Computed properties of TiWCo6 (P4/mmm)

TiWCo6 was modelled from TiTaCo6 (P4/mmm; itself made from TiCo3 by substitution) by replacing Ta by W.

The geometry is from PBE (VASP, 450 eV cutoff) under symmetry constraints. Single-point runs followed with TPSS (VASP). Values from the machine-learned potential MACE-MPA-0 follow a separate relaxation.

Computing times, on virtual CPUs of a shared server
Method | k-points | One run
PBE (VASP) | 10×10×5 | 2.9 min on 1 CPU
TPSS (VASP) | 10×10×5 | 9.1 min on 2 CPUs
MACE-MPA-0 | n/a | under 1 s on 1 CPU
One run is the wall time to compute the 8-atom cell from scratch, at fixed geometry with those k-points, plus any analysis of its bands, orbitals and charges, which differs between methods.

The density of states is a broadened average over interpolated bands, and can be 20% or more from the value at the Fermi level itself. The properties listed below are for a state with no moment on Co.

The crystal is tetragonal (P4/mmm). Its primitive cell in POSCAR format:
TiWCo6
1.0
0 0 3.5834
-3.5834 0 0
0 -7.1542 0
Ti Co W
1 6 1
Direct
0 0 0.5
0.5 0 0.2476
0 0.5 0.2476
0.5 0.5 0
0.5 0 0.7524
0 0.5 0.7524
0.5 0.5 0.5
0 0 0

Property | PBE | MACE-MPA-0 | TPSS
Formation energy (eV/atom) | −0.179 | −0.186 | n/a
Volume per atom (Å³) | 11.48 | 11.72 | n/a
Bulk modulus (GPa) | n/a | 220 | n/a
Density of states at E_F (states/eV per atom) | 0.97 | n/a | 0.82

It has no band gap in PBE, and the states at the Fermi level are mainly Co d.

At 0 K, MACE-MPA-0 finds no imaginary vibration in a supercell of 32 atoms.